Relaxed structures: Ag3AsO4

Biaxial strain was applied to Ag3AsO4 in the (001) plane. Positive strain is tensile. The atoms and the rest of the lattice relaxed, so that the only stress is the imposed one.

Ag3AsO4 (P-43n), -1% biaxial strain in the (001) plane, relaxed in r2SCAN (VASP):
{"group": "P-42c", "cell": {"a": 6.083, "c": 6.228}, "sites": [["Ag", "2e", 0, 0, 0], ["Ag", "4h", 0.2482, 0.5, 0.75], ["As", "2d", 0, 0.5, 0.25], ["O", "8n", 0.1627, 0.3391, 0.0904]]}

Ag3AsO4 (P-43n), -1% biaxial strain in the (001) plane, relaxed in PBEsol (VASP):
{"group": "P-42c", "cell": {"a": 6.033, "c": 6.181}, "sites": [["Ag", "2e", 0, 0, 0], ["Ag", "4h", 0.2487, 0.5, 0.75], ["As", "2d", 0, 0.5, 0.25], ["O", "8n", 0.166, 0.336, 0.0871]]}

Ag3AsO4 (P-43n), -2% biaxial strain in the (001) plane, relaxed in r2SCAN (VASP):
{"group": "P-42c", "cell": {"a": 6.021, "c": 6.317}, "sites": [["Ag", "2e", 0, 0, 0], ["Ag", "4h", 0.2477, 0.5, 0.75], ["As", "2d", 0, 0.5, 0.25], ["O", "8n", 0.1646, 0.339, 0.0917]]}

Ag3AsO4 (P-43n), -2% biaxial strain in the (001) plane, relaxed in PBEsol (VASP):
{"group": "P-42c", "cell": {"a": 5.972, "c": 6.278}, "sites": [["Ag", "2e", 0, 0, 0], ["Ag", "4h", 0.2489, 0.5, 0.75], ["As", "2d", 0, 0.5, 0.25], ["O", "8n", 0.1679, 0.3359, 0.0886]]}

Ag3AsO4 (P-43n), -3% biaxial strain in the (001) plane, relaxed in r2SCAN (VASP):
{"group": "P-42c", "cell": {"a": 5.96, "c": 6.417}, "sites": [["Ag", "2e", 0, 0, 0], ["Ag", "4h", 0.2471, 0.5, 0.75], ["As", "2d", 0, 0.5, 0.25], ["O", "8n", 0.1666, 0.3389, 0.0932]]}

Ag3AsO4 (P-43n), -3% biaxial strain in the (001) plane, relaxed in PBEsol (VASP):
{"group": "P-42c", "cell": {"a": 5.911, "c": 6.388}, "sites": [["Ag", "2e", 0, 0, 0], ["Ag", "4h", 0.2489, 0.5, 0.75], ["As", "2d", 0, 0.5, 0.25], ["O", "8n", 0.1699, 0.3357, 0.0905]]}

Ag3AsO4 (P-43n), -3% biaxial strain in the (001) plane, other dimensions held, relaxed in r2SCAN (VASP):
{"group": "P-42c", "cell": {"a": 5.96, "c": 6.144}, "sites": [["Ag", "2e", 0, 0, 0], ["Ag", "4h", 0.2468, 0.5, 0.75], ["As", "2d", 0, 0.5, 0.25], ["O", "8n", 0.1653, 0.3377, 0.0881]]}

Ag3AsO4 (P-43n), -3% biaxial strain in the (001) plane, other dimensions held, relaxed in PBEsol (VASP):
{"group": "P-42c", "cell": {"a": 5.911, "c": 6.093}, "sites": [["Ag", "2e", 0, 0, 0], ["Ag", "4h", 0.2467, 0.5, 0.75], ["As", "2d", 0, 0.5, 0.25], ["O", "8n", 0.1687, 0.3347, 0.0845]]}
